Relaxed structures: Pt2Pb7Sn

The amount of Sb in Pt2Pb7Sn was varied, by putting it in place of one Pb atom (site 5 of 5) in cells of 20 and 10 atoms. In each cell the atoms and the lattice relaxed.

Sb substituting for Pb (site 5 of 5) in Pt2Pb7Sn (Cm), 7.14% Sb, relaxed in PBEsol (VASP):
20
Lattice="6.615 0.0071 -5.9232 0.0054 -6.615 -5.9232 -0.1125 6.7219 -5.8814" pbc="T T T"
Pb 4.363 2.255 -13.425
Pb 5.459 -1.116 -13.313
Pt 3.246 0.049 -11.875
Pt 6.545 -3.315 -11.746
Sn 5.38 1.24 -10.504
Sn 5.465 -5.455 -10.433
Pb 4.386 -2.103 -10.302
Pb 1.016 -1.014 -10.288
Pb 2.086 2.248 -10.311
Pb 4.366 4.532 -10.311
Pb 4.374 2.244 -7.478
Pb 1.126 -5.467 -7.408
Pb 5.469 -1.116 -7.408
Pb 1.121 1.158 -7.389
Pb 2.142 -2.138 -7.332
Sb 2.078 4.536 -7.273
Pt -0.049 3.369 -5.951
Pt 3.322 0.076 -5.823
Pb 2.106 2.233 -4.379
Pb 1.077 -1.075 -4.329

Sb substituting for Pb (site 5 of 5) in Pt2Pb7Sn (Cm), 14.3% Sb, relaxed in PBEsol (VASP):
10
Lattice="-0.0513 0.0512 -5.9159 -6.6434 0.0507 0.0225 -0.0631 6.6433 0.0225" pbc="T T T"
Sn -1.23 1.228 -4.567
Pb -4.516 2.234 -4.378
Pb -2.242 4.512 -4.378
Pb -5.628 5.617 -4.274
Pb -2.246 2.242 -1.588
Pb -5.512 1.164 -1.479
Pb -1.174 5.509 -1.479
Sb -4.521 4.513 -1.319
Pt -6.648 3.361 0.023
Pt -3.373 6.642 0.023
